Relaxed structures: Ni2AgTe4

In Ni2AgTe4, a fraction x of the Ag atoms was replaced by Cu. Every composition used one cell of 14 atoms with 2 of these sites, and the atoms and the lattice relaxed.

Ni2AgTe4 (Fd-3m), relaxed in PBEsol (Quantum ESPRESSO):
{"group": "Fd-3m", "origin": 2, "cell": {"a": 10.991}, "sites": [["Ag", "8a", 0.125, 0.125, 0.125], ["Ni", "16d", 0, 0, 0.5], ["Te", "32e", 0.016, 0.016, 0.734]]}
